Relaxed structures: Co3PtCu3

In Co3PtCu3, every Co atom was replaced by Ni or Rh. Each began in the structure of Co3PtCu3, and the atoms and the lattice relaxed within its symmetry.

Rh3PtCu3 (R3m), held on the lattice of Co3PtCu3, relaxed in PBEsol (VASP):
{"group": "R3m", "cell": {"a": 2.558, "c": 43.516}, "sites": [["Cu", "3a", 0, 0, 0.4266], ["Cu", "3a", 0, 0, 0.573], ["Cu", "3a", 0, 0, 0.9998], ["Pt", "3a", 0, 0, 0.1414], ["Rh", "3a", 0, 0, 0.2863], ["Rh", "3a", 0, 0, 0.7131], ["Rh", "3a", 0, 0, 0.8597]]}
